Relaxed structures: Ba2TiSnO6

In Ba2TiSnO6, every Ba atom was replaced by Sr or Pb. Each began in the structure of Ba2TiSnO6, and the atoms and the lattice relaxed within its symmetry.

Sr2TiSnO6 (Fm-3m), held on the lattice of Ba2TiSnO6, relaxed in PBE (VASP):
{"group": "Fm-3m", "cell": {"a": 8.198}, "sites": [["O", "24e", 0, 0, 0.2562], ["Sn", "4a", 0, 0, 0], ["Sr", "8c", 0.25, 0.25, 0.25], ["Ti", "4b", 0, 0, 0.5]]}

Sr2TiSnO6 (Fm-3m), held on the lattice of Ba2TiSnO6, relaxed in LDA (ABINIT):
{"group": "Fm-3m", "cell": {"a": 8.025}, "sites": [["O", "24e", 0, 0, 0.2563], ["Sn", "4a", 0, 0, 0], ["Sr", "8c", 0.25, 0.25, 0.25], ["Ti", "4b", 0, 0, 0.5]]}
